Relaxed structures: VTiCN

The amount of O in VTiCN was varied, by putting it in place of one N atom in cells of 28 and 16 atoms. In each cell the atoms and the lattice relaxed.

O substituting for N in VTiCN (R3m), 14.3% O, relaxed in PBEsol (VASP):
{"group": "R3", "cell": {"a": 7.803, "c": 14.532}, "sites": [["C", "3a", 0, 0, 0.2479], ["C", "9b", 0.0478, 0.236, 0.913], ["C", "9b", 0.1436, 0.7156, 0.2483], ["N", "9b", 0.0487, 0.2395, 0.4182], ["N", "9b", 0.1422, 0.7149, 0.7516], ["O", "3a", 0, 0, 0.7491], ["Ti", "3a", 0, 0, 0.9982], ["Ti", "9b", 0.0452, 0.2407, 0.6629], ["Ti", "9b", 0.1433, 0.714, 0.9998], ["V", "3a", 0, 0, 0.5013], ["V", "9b", 0.0444, 0.2349, 0.1689], ["V", "9b", 0.129, 0.7151, 0.5051]]}

O substituting for N in VTiCN (R3m), 25% O, relaxed in PBEsol (VASP):
{"group": "R3m", "cell": {"a": 5.907, "c": 14.549}, "sites": [["C", "3a", 0, 0, 0.2528], ["C", "9b", 0.1671, 0.3342, 0.5791], ["N", "9b", 0.0025, 0.5012, 0.7512], ["O", "3a", 0, 0, 0.75], ["Ti", "3a", 0, 0, 0.9958], ["Ti", "9b", 0.0057, 0.5029, 0.9978], ["V", "3a", 0, 0, 0.5033], ["V", "9b", 0.1802, 0.3603, 0.838]]}
